Crystal record: Co2PtPdSi2 (P-4m2)

The starting structure is that of Pt2Si (I4/mmm), with 1/2 of the Pt replaced by Co and 1/4 of the Pt replaced by Pd in one ordered arrangement.

Method
PBE: plane-wave DFT (VASP), gave the structure
SevenNet-l3i5: machine-learned potential, relaxed for itself
rSCAN: meta-GGA DFT (GPAW), relaxed for itself

Computing times, on virtual CPUs of a shared server
Method | k-points | One run
PBE (VASP) | 10×10×7 | not given
rSCAN (GPAW) | 10×10×7 | 3.5 min on 8 CPUs
SevenNet-l3i5 | n/a | under 1 s on 1 CPU
One run is the wall time to compute the 6-atom cell from scratch, at fixed geometry with those k-points, plus any analysis of its bands, orbitals and charges, which differs between methods.

The density of states is a broadened average over interpolated bands, and can be 20% or more from the value at the Fermi level itself. The properties listed below are for a state with no moment on Co.

Structure
The crystal is tetragonal (P-4m2). Its primitive cell in POSCAR format:
Co2PtPdSi2
1.0
2.7602 -2.7602 0
2.7602 2.7602 0
0 0 5.4596
Si Co Pd Pt
2 2 1 1
Direct
0 0.5 0.717
0.5 0 0.283
0 0 0.5
0.5 0.5 0.5
0.5 0.5 0
0 0 0

Properties
Property | PBE | SevenNet-l3i5 | rSCAN
Formation energy (eV/atom) | −0.478 | −0.503 | n/a
Bulk modulus (GPa) | 188 | 182 | n/a
Density of states within 0.4 eV of E_F (states/eV per atom) | 0.53 | n/a | 0.46
Shear modulus (GPa) | 71 | 56 | n/a

Stability
At 0 K, PBE finds no imaginary vibration at the zone centre.